Crystal record: SnBiScTe4 (R3m)

SnBiScTe4 was modelled from SnBiSbTe4 (R3m; itself made from SnSb2Te4 by substitution) by replacing Sb by Sc.

How was it computed?
The geometry is from rev-vdW-DF2 (VASP, 500 eV cutoff) under symmetry constraints.

Computing times, on virtual CPUs of a shared server
Method | k-points | One run
rev-vdW-DF2 (VASP) | 9×9×9 | 3.1 min on 4 CPUs
One run is the wall time to compute the 7-atom cell from scratch, at fixed geometry with those k-points, plus any analysis of its bands, orbitals and charges, which differs between methods.

Spin-orbit coupling is left out of the properties listed below, though the crystal holds Bi and Te. In rev-vdW-DF2, the conduction edge lies off the points of symmetry and was only roughly located, which at times puts the electron mass 10% or more off.

What does the calculation predict?
Property | rev-vdW-DF2
Band gap (eV) | 0.49
Formation energy (eV/atom) | −0.587
Volume per atom (Å³) | 32.16
Harmonic-mean electron mass (m_e) | 0.942
Harmonic-mean hole mass (m_e) | 0.28

In rev-vdW-DF2 the gap is indirect; the valence edge is mainly Te p. Local-orbital PBEsol in the program CP2K disagrees on the harmonic-mean electron mass, giving 0.706 m_e.

Where are the atoms?
The crystal is trigonal (R3m). Its primitive cell in fractional coordinates:
a, b, c = 4.314, 4.314, 14.185 Å; α, β, γ = 90°, 98.75°, 120°
Sn 0.9976 0.9988 0.9965
Sc 0.1476 0.5738 0.7214
Te 0.7432 0.8716 0.6148
Te 0.2729 0.1365 0.4094
Te 0.4178 0.7089 0.1266
Te 0.5643 0.2821 0.8464
Bi 0.8566 0.4283 0.2849

Sc has 6 Te at 2.90 to 3.04 Å; Sn has 6 Te at 3.08 to 3.25 Å; Bi has 6 Te at 3.04 to 3.33 Å.